Relaxed structures: Sb2S3

In Sb2S3, one Sb atom in 12 (3-fold site) was replaced by Mg, Ge or Pb. All runs used one cell of 30 atoms, in which the atoms and the lattice relaxed.

Sb2S3 (C2/m), relaxed in r2SCAN+D3(BJ) (VASP):
{"group": "C2/m", "cell": {"a": 14.292, "b": 3.787, "c": 9.456, "beta": 97.85}, "sites": [["S", "4i", 0.0697, 0.5, 0.3538], ["S", "4i", 0.1458, 0.5, 0.9952], ["S", "4i", 0.1518, 0, 0.6708], ["Sb", "4i", 0.0071, 0, 0.7933], ["Sb", "4i", 0.2452, 0, 0.1834]]}

Mg substituting for Sb (3-fold site) in Sb2S3 (C2/m), 1 in 12, relaxed in r2SCAN+D3(BJ) (VASP):
30
Lattice="0.7126 0 -8.7182 7.3699 -5.6685 0.1728 -7.3699 -5.6685 -0.1728" pbc="T T T"
S -1.574 -9.432 -8.699
S -1.494 -5.668 -8.748
S -1.574 -1.904 -8.699
S 2.981 -5.668 -8.617
Sb -3.332 -5.668 -7.132
Sb 0.143 -7.576 -7.035
Sb 0.143 -3.761 -7.035
Sb 4.013 -7.537 -6.85
Sb 7.516 -5.668 -6.849
Sb 4.013 -3.8 -6.85
S 1.099 -9.469 -5.673
S -1.99 -7.553 -5.744
S 1.133 -5.668 -5.722
S -1.99 -3.784 -5.744
S 1.099 -1.868 -5.673
S 5.311 -5.668 -5.537
S -4.425 -5.668 -3.367
S 2.699 -7.55 -2.978
S -0.437 -5.668 -3.007
S 2.699 -3.787 -2.978
S -0.491 -9.497 -2.737
S -0.491 -1.84 -2.737
Sb -3.351 -7.521 -1.961
Mg -6.462 -5.668 -1.976
Sb -3.351 -3.816 -1.961
Sb 0.53 -7.597 -1.693
Sb 0.53 -3.74 -1.693
Sb 4.119 -5.668 -1.553
S 2.166 -9.582 -0.122
S 2.166 -1.755 -0.122

Mg substituting for Sb (3-fold site) in Sb2S3 (C2/m), 1 in 12, relaxed in rev-vdW-DF2 (VASP):
30
Lattice="0.7079 0 -8.6419 7.2788 -5.7088 0.1678 -7.2788 -5.7088 -0.1678" pbc="T T T"
S -1.448 -5.709 -8.652
S -1.52 -9.495 -8.616
S 2.912 -5.709 -8.57
S -1.52 -1.922 -8.616
Sb 0.16 -7.629 -6.953
Sb -3.323 -5.709 -7.002
Sb 0.16 -3.789 -6.953
Sb 3.922 -7.595 -6.767
Sb 7.431 -5.709 -6.787
Sb 3.922 -3.823 -6.767
S 1.155 -9.539 -5.581
S -1.98 -7.609 -5.613
S 1.188 -5.709 -5.613
S -1.98 -3.808 -5.613
S 1.155 -1.878 -5.581
S 5.228 -5.709 -5.423
S -4.358 -5.709 -3.395
S 2.686 -7.603 -3.027
S -0.496 -5.709 -3.018
S 2.686 -3.815 -3.027
S -0.539 -9.569 -2.779
S -0.539 -1.849 -2.779
Sb -3.261 -7.572 -1.959
Mg -6.403 -5.709 -1.999
Sb -3.261 -3.846 -1.959
Sb 0.518 -7.655 -1.685
Sb 0.518 -3.762 -1.685
Sb 4.102 -5.709 -1.601
S 2.105 -9.65 -0.126
S 2.105 -1.767 -0.126

Ge substituting for Sb (3-fold site) in Sb2S3 (C2/m), 1 in 12, relaxed in r2SCAN+D3(BJ) (VASP):
30
Lattice="0.7974 0 -8.9244 7.3234 -5.6577 0.097 -7.3234 -5.6577 -0.097" pbc="T T T"
S -1.395 -9.435 -8.928
S 3 -9.423 -8.884
S -1.415 -5.658 -8.939
S -1.395 -1.881 -8.928
S 3 -1.893 -8.884
Sb -3.188 -5.658 -7.241
Sb 7.652 -5.658 -7.159
Sb 0.328 -7.535 -7.143
Sb 4.142 -7.548 -7.14
Sb 0.328 -3.781 -7.143
Sb 4.142 -3.768 -7.14
S 1.302 -9.443 -5.856
S -1.835 -7.541 -5.889
S -1.835 -3.774 -5.889
S 1.302 -1.872 -5.856
S 1.341 -5.658 -5.82
S 5.534 -5.658 -5.842
S -4.739 -5.658 -3.078
S -0.546 -5.658 -3.072
S -0.476 -9.516 -3.046
S 2.632 -7.546 -3.021
S 2.632 -3.769 -3.021
S -0.476 -1.8 -3.046
Ge -6.845 -5.658 -1.948
Sb 0.461 -7.578 -1.779
Sb -3.392 -7.515 -1.809
Sb -3.392 -3.8 -1.809
Sb 0.461 -3.738 -1.779
Sb 4.017 -5.658 -1.648
S 2.211 -5.658 0.024

Ge substituting for Sb (3-fold site) in Sb2S3 (C2/m), 1 in 12, relaxed in rev-vdW-DF2 (VASP):
30
Lattice="0.7075 0 -8.7506 7.2443 -5.7019 0.1618 -7.2443 -5.7019 -0.1618" pbc="T T T"
S -1.433 -9.503 -8.763
S -1.455 -5.702 -8.764
S -1.433 -1.901 -8.763
Sb -3.291 -5.702 -7.068
Sb 0.217 -7.594 -7.009
Sb 7.467 -5.702 -6.978
Sb 0.217 -3.81 -7.009
Sb 3.958 -7.605 -6.915
Sb 3.958 -3.798 -6.915
S 1.233 -9.517 -5.705
S -1.944 -7.601 -5.686
S 1.283 -5.702 -5.673
S -1.944 -3.803 -5.686
S 1.233 -1.887 -5.705
S 5.351 -5.702 -5.591
S -4.658 -5.702 -3.159
S 2.653 -7.603 -3.051
S 2.653 -3.801 -3.051
S -0.491 -9.595 -3.017
S -0.578 -5.702 -3.045
S -0.491 -1.809 -3.017
Sb -3.3 -7.569 -1.869
Ge -6.747 -5.702 -1.924
Sb -3.3 -3.835 -1.869
Sb 0.479 -7.639 -1.739
Sb 4.033 -5.702 -1.654
Sb 0.479 -3.764 -1.739
S 2.148 -9.502 0.041
S 2.166 -5.702 0.021
S 2.148 -1.902 0.041

Pb substituting for Sb (3-fold site) in Sb2S3 (C2/m), 1 in 12, spin-polarized, relaxed in r2SCAN+D3(BJ) (VASP):
30
Lattice="0.7942 0 -8.9533 7.3458 -5.7179 0.1029 -7.3458 -5.7179 -0.1029" pbc="T T T"
S -1.396 -5.718 -8.977
S -1.373 -9.541 -8.927
S 3.032 -9.517 -8.916
S 3.06 -5.718 -8.881
S -1.373 -1.895 -8.927
S 3.032 -1.919 -8.916
Sb -3.187 -5.718 -7.292
Sb 0.313 -7.632 -7.198
Sb 4.173 -7.622 -7.161
Sb 0.313 -3.804 -7.198
Sb 4.173 -3.814 -7.161
Sb 7.644 -5.718 -7.024
S -1.836 -7.601 -5.945
S 1.323 -5.718 -5.898
S -1.836 -3.835 -5.945
S 1.294 -9.517 -5.84
S 5.494 -5.718 -5.778
S 1.294 -1.919 -5.84
S -0.584 -9.355 -3.146
S -4.61 -5.718 -3.126
S -0.52 -5.718 -3.147
S -0.584 -2.081 -3.146
S 2.667 -7.605 -3.012
S 2.667 -3.831 -3.012
Sb -3.375 -7.589 -1.833
Sb 0.43 -7.611 -1.844
Sb -3.375 -3.847 -1.833
Sb 0.43 -3.825 -1.844
Pb -6.99 -5.718 -1.725
Sb 3.995 -5.718 -1.664

Pb substituting for Sb (3-fold site) in Sb2S3 (C2/m), 1 in 12, spin-polarized, relaxed in rev-vdW-DF2 (VASP):
30
Lattice="0.7252 0 -8.7974 7.2782 -5.7548 0.1518 -7.2782 -5.7548 -0.1518" pbc="T T T"
S -1.404 -9.603 -8.78
S -1.422 -5.755 -8.816
S -1.404 -1.907 -8.78
S 2.935 -5.755 -8.734
Sb 0.232 -7.68 -7.074
Sb -3.275 -5.755 -7.132
Sb 0.232 -3.83 -7.074
Sb 4.018 -7.674 -6.959
Sb 4.018 -3.836 -6.959
Sb 7.498 -5.755 -6.852
S -1.924 -7.65 -5.76
S 1.29 -5.755 -5.759
S -1.924 -3.859 -5.76
S 1.26 -9.578 -5.695
S 1.26 -1.931 -5.695
S 5.346 -5.755 -5.548
S -4.524 -5.755 -3.215
S -0.623 -9.413 -3.129
S -0.549 -5.755 -3.105
S -0.623 -2.096 -3.129
S 2.679 -7.659 -3.048
S 2.679 -3.851 -3.048
Sb -3.285 -7.644 -1.878
Sb -3.285 -3.866 -1.878
Sb 0.454 -7.667 -1.795
Pb -6.891 -5.755 -1.775
Sb 0.454 -3.843 -1.795
Sb 4.003 -5.755 -1.667
S 2.19 -9.575 0.041
S 2.19 -1.935 0.041
